Orthorhombic Au4In3Sb from first principles

This crystal was derived from Au4Sn3Sb (I4/mmm) by replacing Sn by In, then rearranging the In and Sb atoms into a pattern of space group Cmmm.

How was it computed?
The geometry is from r2SCAN (VASP, 500 eV cutoff) under symmetry constraints. Values from PBEsol (VASP) and the machine-learned potential PET-OMat-S follow a separate relaxation.

Computing times, on virtual CPUs of a shared AMD EPYC server
Method | k-points | One run
r2SCAN (VASP) | 7×7×9 | not given
r2SCAN (GPAW) | 7×7×9 | 6.8 min on 8 CPUs
PBEsol (VASP) | 7×7×9 | not given
SCAN+rVV10 (VASP) | 7×7×9 | not given
HSE06 (VASP) | 6×6×8 | not given
PET-OMat-S | n/a | under 1 s on 1 CPU
One run is the wall time to compute the 8-atom cell from scratch, at fixed geometry with those k-points, plus any analysis of its bands, orbitals and charges, which differs between methods. HSE06 (VASP) takes its exact exchange from every second k-point along each axis.

The density of states is a broadened average over interpolated bands, and can be 20% or more from the value at the Fermi level itself.

Where are the atoms?
Orthorhombic, Cmmm (No. 65), with a = 7.722 Å, b = 11.371 Å, c = 4.175 Å
In 4e (1/4, 1/4, 0), 2c (0, 1/2, 1/2)
Sb 2d (0, 0, 1/2)
Au 4j (0, 0.2506, 1/2), 4g (0.250, 0, 0)

What does the calculation predict?
Property | Method and value
Formation energy (eV/atom) | r2SCAN gives −0.165, PBEsol gives −0.111, PET-OMat-S gives −0.155
Volume per atom (Å³) | r2SCAN gives 22.91, PBEsol gives 22.17, PET-OMat-S gives 23.69
Bulk modulus (GPa) | PET-OMat-S gives 68
Density of states at E_F (states/eV per atom) | r2SCAN gives 0.38, PBEsol gives 0.39

It has no band gap in r2SCAN. It has none in HSE06 either.

What is known of its stability?
At 0 K, PET-OMat-S finds it unstable, with imaginary vibration in a supercell of 64 atoms (down to 33i cm⁻¹).